Relaxed structures: InAl4P5

Films of InAl4P5 with (100) faces were cut to different thicknesses. Each has the bulk's composition, and bare surfaces. Indices refer to the conventional cell of the ordered crystal (I-4). On the cubic axes of the simpler crystal in which Al and In aren't told apart, (100) is of the type {310}. The in-plane lattice was held at the bulk's, and all atoms relaxed.

InAl4P5 (I-4), relaxed in HSE06:
{"group": "I-4", "cell": {"a": 8.778, "c": 5.558}, "sites": [["Al", "8g", 0.0994, 0.8034, 0.2508], ["In", "2d", 0, 0.5, 0.75], ["P", "2a", 0, 0, 0], ["P", "8g", 0.1062, 0.2903, 0.4835]]}

InAl4P5 (I-4), relaxed in r2SCAN+D3(BJ)-ATM:
{"group": "I-4", "cell": {"a": 8.754, "c": 5.543}, "sites": [["Al", "8g", 0.0994, 0.8034, 0.2507], ["In", "2d", 0, 0.5, 0.75], ["P", "2a", 0, 0, 0], ["P", "8g", 0.1063, 0.2901, 0.4832]]}

The (100) surface of InAl4P5 (I-4), 4.4 Å film, relaxed in HSE06:
10
Lattice="8.791 0 0 0 5.5479 0 0 0 16.673" pbc="T T F"
P 1.292 2.981 6.451
P 6.737 5.39 7.301
Al 2.913 4.096 7.655
Al 2.235 1.538 7.937
P 4.395 2.462 8.336
In 0 4.203 8.336
Al 6.556 1.538 8.736
Al 5.878 4.096 9.018
P 2.054 5.39 9.371
P 7.499 2.981 10.222

The (100) surface of InAl4P5 (I-4), 4.4 Å film, relaxed in PBEsol:
10
Lattice="8.7644 0 0 0 5.549 0 0 0 16.673" pbc="T T F"
P 1.351 3.08 6.454
P 6.782 5.476 7.233
Al 2.223 1.469 7.806
Al 2.914 4.058 7.872
P 4.382 2.295 8.336
In 0 4.219 8.336
Al 5.85 4.058 8.801
Al 6.541 1.469 8.867
P 1.983 5.476 9.44
P 7.413 3.08 10.219

The (100) surface of InAl4P5 (I-4), 4.4 Å film, relaxed in r2SCAN:
10
Lattice="8.7825 0 0 0 5.5634 0 0 0 16.673" pbc="T T F"
P 1.302 3.009 6.45
P 6.749 5.438 7.29
Al 2.901 4.093 7.72
Al 2.246 1.521 7.887
P 4.391 2.432 8.336
In 0 4.22 8.336
Al 6.536 1.521 8.786
Al 5.881 4.093 8.953
P 2.034 5.438 9.383
P 7.48 3.009 10.223

The (100) surface of InAl4P5 (I-4), 4.4 Å film, relaxed in r2SCAN+D3(BJ)-ATM:
10
Lattice="8.7537 0 0 0 5.5432 0 0 0 16.673" pbc="T T F"
P 1.294 2.999 6.445
P 6.725 5.417 7.286
Al 2.895 4.082 7.715
Al 2.233 1.514 7.886
P 4.377 2.42 8.336
In 0 4.202 8.336
Al 6.521 1.514 8.787
Al 5.858 4.082 8.958
P 2.029 5.417 9.387
P 7.459 2.999 10.228

The (100) surface of InAl4P5 (I-4), 8.8 Å film, relaxed in HSE06:
20
Lattice="8.791 0 0 0 5.5479 0 0 0 21.055" pbc="T T F"
P 1 2.544 6.194
P 6.9 5.522 7.229
In 0.445 4.564 7.44
Al 2.544 1.931 7.647
P 4.469 2.673 8.714
Al 6.334 4.025 8.813
P 2.094 0.094 9.093
Al 6.201 1.137 9.113
P 7.778 2.545 10.133
Al 3.46 4.091 10.323
Al 0.936 1.317 10.732
P 5.409 5.319 10.922
Al 6.985 3.911 11.942
P 2.301 2.868 11.962
Al 6.853 1.251 12.242
P 8.718 5.447 12.341
Al 1.852 4.705 13.408
In 3.95 1.791 13.615
P 6.287 2.748 13.826
P 3.395 5.318 14.861

The (100) surface of InAl4P5 (I-4), 8.8 Å film, relaxed in PBEsol:
20
Lattice="8.7644 0 0 0 5.549 0 0 0 21.055" pbc="T T F"
P 0.865 2.5 6.276
P 6.876 5.546 7.216
In 0.422 4.561 7.503
Al 2.487 1.934 7.679
P 4.443 2.678 8.695
Al 6.304 4.047 8.816
P 2.108 0.074 9.1
Al 6.182 1.155 9.112
P 7.763 2.567 10.13
Al 3.455 4.071 10.336
Al 0.927 1.296 10.719
P 5.383 5.341 10.925
Al 6.965 3.929 11.943
P 2.274 2.848 11.955
Al 6.842 1.272 12.239
P 8.704 5.453 12.36
Al 1.895 4.709 13.376
In 3.96 1.786 13.552
P 6.271 2.772 13.839
P 3.518 5.274 14.779

The (100) surface of InAl4P5 (I-4), 8.8 Å film, relaxed in r2SCAN:
20
Lattice="8.7825 0 0 0 5.5634 0 0 0 21.055" pbc="T T F"
P 0.983 2.541 6.205
P 6.885 5.536 7.234
In 0.438 4.573 7.435
Al 2.532 1.919 7.653
P 4.461 2.688 8.694
Al 6.319 4.048 8.83
P 2.079 0.09 9.1
Al 6.189 1.153 9.108
P 7.772 2.558 10.135
Al 3.457 4.103 10.311
Al 0.934 1.321 10.744
P 5.402 5.34 10.92
Al 6.985 3.934 11.947
P 2.312 2.871 11.955
Al 6.855 1.266 12.225
P 8.713 5.47 12.361
Al 1.859 4.701 13.402
In 3.954 1.791 13.62
P 6.288 2.754 13.821
P 3.409 5.323 14.85

The (100) surface of InAl4P5 (I-4), 8.8 Å film, relaxed in r2SCAN+D3(BJ)-ATM:
20
Lattice="8.7537 0 0 0 5.5432 0 0 0 21.055" pbc="T T F"
P 0.96 2.52 6.217
P 6.854 5.524 7.236
In 0.428 4.553 7.446
Al 2.516 1.907 7.657
P 4.439 2.68 8.697
Al 6.292 4.038 8.833
P 2.071 0.082 9.103
Al 6.167 1.154 9.113
P 7.751 2.558 10.131
Al 3.445 4.086 10.316
Al 0.932 1.315 10.739
P 5.379 5.33 10.924
Al 6.964 3.926 11.942
P 2.306 2.854 11.953
Al 6.838 1.266 12.222
P 8.691 5.451 12.358
Al 1.861 4.679 13.398
In 3.949 1.781 13.609
P 6.277 2.752 13.819
P 3.417 5.291 14.838

The (100) surface of InAl4P5 (I-4), 13.1 Å film, relaxed in HSE06:
30
Lattice="8.791 0 0 0 5.5479 0 0 0 25.4371" pbc="T T F"
P 0.253 1.908 6.574
Al 4.754 5.103 7.119
P 7.388 0.415 7.354
Al 2.503 1.319 7.577
P 4.384 2.855 8.19
In 8.769 3.953 8.206
Al 6.206 1.462 9.177
P 1.818 5.454 9.306
Al 3.555 4.079 10.073
P 7.857 2.72 10.237
P 5.342 5.453 10.817
Al 0.853 1.339 10.964
P 2.562 2.798 11.785
Al 7.05 4.17 11.882
In 4.395 1.324 12.719
P 0 5.545 12.719
Al 1.741 4.17 13.555
P 6.229 2.798 13.652
Al 7.938 1.339 14.473
P 3.449 5.453 14.62
P 0.934 2.72 15.201
Al 5.236 4.079 15.365
P 6.973 5.454 16.131
Al 2.585 1.462 16.26
P 4.407 2.855 17.247
In 0.022 3.953 17.231
Al 6.288 1.319 17.86
P 1.403 0.415 18.083
Al 4.037 5.103 18.318
P 8.538 1.908 18.864

The (100) surface of InAl4P5 (I-4), 13.1 Å film, relaxed in r2SCAN:
30
Lattice="8.7825 0 0 0 5.5634 0 0 0 25.4371" pbc="T T F"
P 0.249 1.904 6.554
Al 4.774 5.108 7.102
P 7.364 0.406 7.353
Al 2.531 1.289 7.545
P 4.381 2.879 8.186
In 8.769 3.953 8.195
Al 6.189 1.474 9.175
P 1.813 5.483 9.302
Al 3.544 4.103 10.071
P 7.847 2.728 10.234
P 5.335 5.474 10.817
Al 0.851 1.348 10.966
P 2.557 2.814 11.784
Al 7.043 4.185 11.879
In 4.391 1.334 12.719
P 0 5.562 12.719
Al 1.739 4.185 13.558
P 6.225 2.814 13.653
Al 7.932 1.348 14.471
P 3.447 5.474 14.62
P 0.935 2.728 15.203
Al 5.238 4.103 15.366
P 6.97 5.483 16.135
Al 2.594 1.474 16.262
In 0.014 3.953 17.242
P 4.401 2.879 17.251
Al 6.251 1.289 17.892
P 1.419 0.406 18.084
Al 4.009 5.108 18.335
P 8.533 1.904 18.883

The (100) surface of InAl4P5 (I-4), 13.1 Å film, relaxed in r2SCAN+D3(BJ)-ATM:
30
Lattice="8.7537 0 0 0 5.5432 0 0 0 25.4371" pbc="T T F"
P 0.248 1.897 6.567
Al 4.77 5.097 7.114
P 7.336 0.4 7.371
Al 2.527 1.282 7.548
P 4.37 2.871 8.193
In 8.743 3.935 8.211
Al 6.165 1.472 9.188
P 1.808 5.464 9.309
Al 3.534 4.086 10.075
P 7.821 2.718 10.245
P 5.317 5.453 10.822
Al 0.849 1.341 10.97
P 2.55 2.803 11.785
Al 7.019 4.171 11.884
In 4.377 1.328 12.719
P 0 5.543 12.719
Al 1.735 4.171 13.553
P 6.204 2.803 13.652
Al 7.905 1.341 14.467
P 3.436 5.453 14.615
P 0.933 2.718 15.192
Al 5.22 4.086 15.362
P 6.946 5.464 16.128
Al 2.589 1.472 16.249
P 4.384 2.871 17.244
In 0.01 3.935 17.226
Al 6.226 1.282 17.889
P 1.418 0.4 18.066
Al 3.983 5.097 18.323
P 8.505 1.897 18.87

The (100) surface of InAl4P5 (I-4), 17.5 Å film, relaxed in HSE06:
40
Lattice="8.791 0 0 0 5.5479 0 0 0 29.8192" pbc="T T F"
P 0.259 1.909 6.567
Al 4.768 5.12 7.121
P 7.392 0.416 7.356
Al 2.51 1.325 7.572
P 4.385 2.871 8.193
In 8.776 3.948 8.204
Al 6.208 1.479 9.167
P 1.818 5.458 9.299
Al 3.552 4.093 10.079
P 7.866 2.717 10.24
P 5.347 5.473 10.803
Al 0.855 1.322 10.971
P 2.551 2.793 11.781
Al 7.058 4.194 11.862
In 4.414 1.357 12.702
P 0.009 5.534 12.743
P 6.235 2.864 13.644
Al 1.731 4.112 13.585
Al 7.919 1.388 14.444
P 3.463 5.429 14.537
P 0.932 2.655 15.283
Al 5.268 4.162 15.376
P 6.952 0.09 16.175
Al 2.664 1.338 16.235
P 4.386 2.76 17.076
In 8.772 4.131 17.117
P 1.844 0.02 18.038
Al 6.128 1.42 17.957
Al 3.54 4.096 18.848
P 7.839 2.699 19.016
P 5.32 5.491 19.579
Al 0.844 1.319 19.741
P 2.578 2.684 20.521
Al 6.978 4.253 20.652
P 0.01 0.097 21.626
In 4.411 1.174 21.615
Al 1.886 4.099 22.247
P 5.794 3.19 22.463
Al 8.419 2.346 22.698
P 4.137 4.683 23.252

The (100) surface of InAl4P5 (I-4), 17.5 Å film, relaxed in PBEsol:
40
Lattice="8.7644 0 0 0 5.549 0 0 0 29.8192" pbc="T T F"
P 0.253 1.919 6.589
Al 4.768 5.169 7.223
P 7.379 0.426 7.343
Al 2.483 1.364 7.62
P 4.38 2.871 8.195
In 8.746 3.956 8.218
Al 6.181 1.472 9.168
P 1.813 5.445 9.313
Al 3.551 4.078 10.088
P 7.839 2.714 10.244
P 5.333 5.472 10.812
Al 0.85 1.314 10.974
P 2.542 2.784 11.786
Al 7.036 4.191 11.869
In 4.4 1.348 12.709
P 0.011 5.529 12.747
P 6.214 2.857 13.646
Al 1.726 4.104 13.586
Al 7.894 1.38 14.443
P 3.452 5.423 14.538
P 0.93 2.648 15.282
Al 5.253 4.155 15.376
P 6.933 0.083 16.173
Al 2.656 1.33 16.233
P 4.371 2.755 17.072
In 8.747 4.123 17.111
P 1.84 0.009 18.033
Al 6.111 1.416 17.95
Al 3.532 4.088 18.846
P 7.814 2.698 19.007
P 5.308 5.488 19.575
Al 0.831 1.303 19.731
P 2.57 2.67 20.506
Al 6.966 4.246 20.651
P 0.002 0.096 21.625
In 4.401 1.181 21.602
Al 1.899 4.139 22.199
P 5.768 3.2 22.476
Al 8.378 2.395 22.596
P 4.129 4.693 23.23

The (100) surface of InAl4P5 (I-4), 17.5 Å film, relaxed in r2SCAN:
40
Lattice="8.7825 0 0 0 5.5634 0 0 0 29.8192" pbc="T T F"
P 0.25 1.902 6.549
Al 4.792 5.132 7.103
P 7.366 0.402 7.357
Al 2.535 1.298 7.542
P 4.383 2.896 8.187
In 8.775 3.945 8.194
Al 6.189 1.488 9.166
P 1.811 5.484 9.294
Al 3.542 4.114 10.075
P 7.854 2.724 10.236
P 5.339 5.493 10.806
Al 0.852 1.329 10.971
P 2.547 2.806 11.777
Al 7.05 4.208 11.858
In 4.408 1.365 12.707
P 0.008 5.551 12.742
P 6.231 2.877 13.645
Al 1.73 4.126 13.582
Al 7.911 1.393 14.443
P 3.457 5.445 14.541
P 0.934 2.663 15.278
Al 5.263 4.175 15.377
P 6.943 0.096 16.174
Al 2.662 1.344 16.237
P 4.383 2.77 17.078
In 8.766 4.146 17.112
P 1.844 0.024 18.042
Al 6.124 1.426 17.961
Al 3.54 4.111 18.848
P 7.835 2.712 19.013
P 5.32 5.506 19.583
Al 0.849 1.332 19.745
P 2.58 2.702 20.525
Al 6.985 4.27 20.653
P 0.008 0.114 21.632
In 4.399 1.163 21.625
Al 1.856 4.08 22.278
P 5.807 3.184 22.462
Al 8.382 2.35 22.717
P 4.142 4.684 23.271

The (100) surface of InAl4P5 (I-4), 17.5 Å film, relaxed in r2SCAN+D3(BJ)-ATM:
40
Lattice="8.7537 0 0 0 5.5432 0 0 0 29.8192" pbc="T T F"
P 0.245 1.895 6.565
Al 4.782 5.118 7.12
P 7.336 0.399 7.379
Al 2.529 1.288 7.55
P 4.367 2.887 8.201
In 8.745 3.927 8.213
Al 6.161 1.486 9.185
P 1.803 5.465 9.307
Al 3.528 4.098 10.088
P 7.826 2.714 10.253
P 5.318 5.474 10.818
Al 0.847 1.323 10.981
P 2.537 2.795 11.785
Al 7.025 4.195 11.868
In 4.392 1.36 12.715
P 0.008 5.531 12.748
P 6.21 2.868 13.649
Al 1.723 4.11 13.585
Al 7.885 1.389 14.443
P 3.445 5.424 14.543
P 0.932 2.652 15.277
Al 5.246 4.161 15.376
P 6.921 0.097 16.17
Al 2.654 1.338 16.234
P 4.369 2.759 17.071
In 8.738 4.131 17.104
P 1.84 0.023 18.034
Al 6.106 1.424 17.951
Al 3.529 4.094 18.838
P 7.813 2.703 19.001
P 5.305 5.485 19.566
Al 0.849 1.327 19.731
P 2.574 2.694 20.512
Al 6.969 4.258 20.634
P 0.01 0.116 21.618
In 4.385 1.156 21.606
Al 1.848 4.06 22.269
P 5.795 3.171 22.441
Al 8.349 2.346 22.699
P 4.131 4.666 23.254
